Relaxed structures: W3ReS2Se6

One point defect at a time was put into W3ReS2Se6: Se vacancy (site 1 of 6); Se vacancy (site 5 of 6); W vacancy (site 1 of 3). The perfect cell has 24 atoms. Its lattice was held, and the atoms relaxed.

W3ReS2Se6 (Pm), relaxed in r2SCAN+rVV10:
{"group": "Pm", "cell": {"a": 5.662, "b": 3.237, "c": 13.037, "beta": 90.01}, "sites": [["Re", "1a", 0.3609, 0, 0.7472], ["S", "1a", 0.334, 0, 0.3741], ["S", "1b", 0.8344, 0.5, 0.3739], ["Se", "1a", 0.3337, 0, 0.1271], ["Se", "1a", 0.6673, 0, 0.6112], ["Se", "1a", 0.6675, 0, 0.8831], ["Se", "1b", 0.1641, 0.5, 0.8689], ["Se", "1b", 0.1641, 0.5, 0.6254], ["Se", "1b", 0.8344, 0.5, 0.1274], ["W", "1a", 0.6666, 0, 0.2572], ["W", "1b", 0.1671, 0.5, 0.2573], ["W", "1b", 0.8061, 0.5, 0.7471]]}

A neutral Se vacancy (site 1 of 6) in W3ReS2Se6 (Pm), 24-atom cell, relaxed in r2SCAN+rVV10:
23
Lattice="0 6.475 0 -5.6624 3.2375 -0.0003 0.0007 -3.2375 13.0374" pbc="T T T"
Se -1.929 3.237 1.408
Se -1.914 6.475 1.642
Se -4.759 4.819 1.682
Se -4.759 8.131 1.682
W -1.088 1.771 3.284
Re -3.57 3.237 3.288
W -1.088 4.704 3.284
Re -3.789 6.475 3.285
Se -1.911 0 4.929
Se -4.759 1.654 4.89
Se -4.759 4.821 4.89
Se -1.919 3.237 5.16
S -3.736 6.475 8.122
S -0.887 1.588 8.194
S -3.781 3.237 8.197
S -0.887 4.887 8.194
W -1.925 0 9.69
W -4.648 1.552 9.694
W -1.858 3.237 9.69
W -4.648 4.923 9.694
Se -0.912 -1.629 11.378
Se -0.912 1.629 11.378
Se -3.732 3.237 11.386

A neutral Se vacancy (site 1 of 6) in W3ReS2Se6 (Pm), 24-atom cell, relaxed in rVV10:
23
Lattice="0 6.57 0 -5.7483 3.285 -0.0004 0.0009 -3.285 13.0801" pbc="T T T"
Se -1.962 3.285 1.381
Se -1.945 6.57 1.62
Se -4.834 4.891 1.659
Se -4.834 8.249 1.659
W -1.107 1.797 3.296
Re -3.625 3.285 3.301
W -1.107 4.773 3.296
Re -3.849 6.57 3.297
Se -4.835 1.676 4.937
Se -4.835 4.894 4.937
Se -1.943 0 4.976
Se -1.949 3.285 5.211
S -3.79 6.57 8.121
S -0.897 1.612 8.205
S -3.835 3.285 8.208
S -0.897 4.958 8.205
W -1.958 0 9.718
W -4.712 1.568 9.723
W -1.884 3.285 9.718
W -4.712 5.002 9.723
Se -0.922 -1.653 11.439
Se -0.922 1.653 11.439
Se -3.787 3.285 11.447

A neutral Se vacancy (site 5 of 6) in W3ReS2Se6 (Pm), 24-atom cell, relaxed in r2SCAN+rVV10:
23
Lattice="0 6.475 0 -5.6624 3.2375 -0.0003 0.0007 -3.2375 13.0374" pbc="T T T"
Se -4.757 4.833 1.632
Se -1.987 6.475 1.604
Se -4.757 8.117 1.632
Se -1.871 3.237 1.717
Re -3.851 6.475 3.218
W -0.888 1.46 3.32
Re -3.8 3.237 3.309
W -0.888 5.015 3.32
Se -1.855 3.237 4.915
Se -4.673 1.63 4.99
Se -4.673 4.845 4.99
S -0.941 1.618 8.144
S -3.77 3.237 8.145
S -0.941 4.857 8.144
S -3.768 6.475 8.144
W -1.887 0 9.669
W -4.719 1.618 9.666
W -1.887 3.237 9.668
W -4.719 4.857 9.666
Se -0.94 -1.619 11.363
Se -3.771 0 11.36
Se -0.94 1.619 11.363
Se -3.774 3.237 11.359

A neutral Se vacancy (site 5 of 6) in W3ReS2Se6 (Pm), 24-atom cell, relaxed in rVV10:
23
Lattice="0 6.57 0 -5.7483 3.285 -0.0004 0.0009 -3.285 13.0801" pbc="T T T"
Se -4.83 4.907 1.614
Se -2.012 6.57 1.583
Se -4.83 8.233 1.614
Se -1.902 3.285 1.711
Re -3.897 6.57 3.24
W -0.9 1.477 3.342
Re -3.87 3.285 3.33
W -0.9 5.093 3.342
Se -4.744 1.651 5.048
Se -1.887 3.285 4.965
Se -4.744 4.919 5.048
S -0.955 1.642 8.144
S -3.827 3.285 8.146
S -0.955 4.928 8.144
S -3.825 6.57 8.144
W -1.915 0 9.689
W -4.79 1.642 9.687
W -1.915 3.285 9.689
W -4.79 4.928 9.687
Se -0.954 -1.642 11.418
Se -3.828 0 11.414
Se -0.954 1.642 11.418
Se -3.831 3.285 11.414

A neutral W vacancy (site 1 of 3) in W3ReS2Se6 (Pm), 24-atom cell, relaxed in r2SCAN+rVV10:
23
Lattice="0 6.475 0 -5.6624 3.2375 -0.0003 0.0007 -3.2375 13.0374" pbc="T T T"
Se -1.889 3.243 1.582
Se -1.889 6.469 1.582
Se -4.746 4.856 1.703
Se -4.713 8.094 1.721
W -1.061 1.619 3.331
Re -3.672 3.263 3.324
W -1.047 4.856 3.327
Re -3.672 6.45 3.324
Se -4.713 1.619 4.939
Se -4.74 4.856 4.954
Se -1.899 -0.005 5.07
Se -1.899 3.243 5.07
S -1.182 1.619 7.987
S -0.999 4.856 8.175
S -3.897 3.328 8.267
S -3.897 6.384 8.267
W -1.919 0.109 9.637
W -4.658 1.619 9.572
W -1.919 3.128 9.637
Se -0.593 1.619 11.15
Se -0.938 -1.619 11.252
Se -3.643 0.187 11.449
Se -3.643 3.05 11.449

A neutral W vacancy (site 1 of 3) in W3ReS2Se6 (Pm), 24-atom cell, relaxed in rVV10:
23
Lattice="0 6.57 0 -5.7483 3.285 -0.0004 0.0009 -3.285 13.0801" pbc="T T T"
Se -1.916 3.291 1.551
Se -1.916 6.564 1.551
Se -4.817 4.927 1.676
Se -4.788 8.212 1.691
W -1.076 1.642 3.339
Re -3.728 3.306 3.332
W -1.062 4.927 3.335
Re -3.728 6.549 3.332
Se -4.787 1.642 4.985
Se -4.81 4.927 4.996
Se -1.927 -0.004 5.116
Se -1.927 3.288 5.116
S -1.159 1.642 8.021
S -1.003 4.927 8.189
S -3.946 3.378 8.266
S -3.946 6.477 8.266
W -4.71 1.642 9.597
W -1.957 0.11 9.661
W -1.957 3.175 9.661
Se -0.946 -1.642 11.302
Se -0.64 1.642 11.251
Se -3.717 0.146 11.507
Se -3.717 3.139 11.507
